Crystal record: HfZrNi2Au2Si4 (P-4m2)

HfZrNi2Au2Si4 was built from ZrNiCuSi2 (I-4m2) by replacing Cu by Au, then making a 1 + 1 superlattice of Zr and Hf (001) planes.

We optimised the atoms and lattice with plane-wave r2SCAN in our DFT code, keeping the symmetry. For comparison we relaxed it with the hybrid HSE06 (our DFT code) and PBEsol (our DFT code).

Computing times, on virtual CPUs of a shared AMD EPYC server
Method | k-points | One run
r2SCAN (our DFT code) | 8×8×3 | 67 s on 1 CPU
r2SCAN (VASP) | 8×8×3 | not given
PBEsol (our DFT code) | 8×8×3 | 32 s on 1 CPU
r2SCAN-L (VASP) | 8×8×3 | not given
rSCAN (GPAW) | 8×8×3 | not given
HSE06 (our DFT code) | 8×8×3 | 59 s on 6 CPUs
PBEsol+DMFT (w2dynamics) | 10×10×4 | not given
One run is the wall time to compute the 10-atom cell from scratch, at fixed geometry with those k-points, plus any analysis of its bands, orbitals and charges, which differs between methods. DMFT's k-points and times are for primitive cells, which can have fewer atoms, and one run covers its bands and all the iterations of its loop.

The properties listed below are for a state with no moment on Ni. HSE06 tends to make a metal's bands too wide and its moments too large, so a GGA is often nearer to measurement. The density of states is a broadened average over interpolated bands, and can be 20% or more from the value at the Fermi level itself.

data_HfZrNi2Au2Si4
_symmetry_space_group_name_H-M 'P-4m2'
_symmetry_Int_Tables_number 115
_cell_length_a 3.831
_cell_length_b 3.831
_cell_length_c 10.336
_cell_angle_alpha 90
_cell_angle_beta 90
_cell_angle_gamma 90
loop_
_atom_site_label
_atom_site_fract_x
_atom_site_fract_y
_atom_site_fract_z
Si1 0 0 0.39
Si2 0.5 0.5 0.1093
Ni1 0 0.5 0.2453
Au1 0.5 0 0.2503
Hf1 0 0 0
Zr1 0.5 0.5 0.5

Formation energy (eV/atom): r2SCAN gives −0.488, HSE06 gives −0.525, PBEsol gives −0.559
Volume per atom (Å³): r2SCAN gives 15.17, HSE06 gives 15.14, PBEsol gives 14.97
Bulk modulus (GPa): PBEsol gives 173
Density of states within 0.4 eV of E_F (states/eV per atom): r2SCAN gives 0.35, HSE06 gives 0.26, PBEsol gives 0.37
Shear modulus (GPa): PBEsol gives 59
Debye temperature from elasticity (K): PBEsol gives 331

It has no band gap in r2SCAN. It has none in HSE06 either. Dynamical mean-field theory (PBEsol+DMFT in w2dynamics; U = 8.5 eV and J = 0.93 eV on Ni d) describes the paramagnet at 600 K. Such results depend on U and J. The paramagnet is a Fermi liquid. It has a mass enhancement of 1.1 and no large unscreened d moment.

At 0 K, PBEsol finds no imaginary vibration at the zone centre.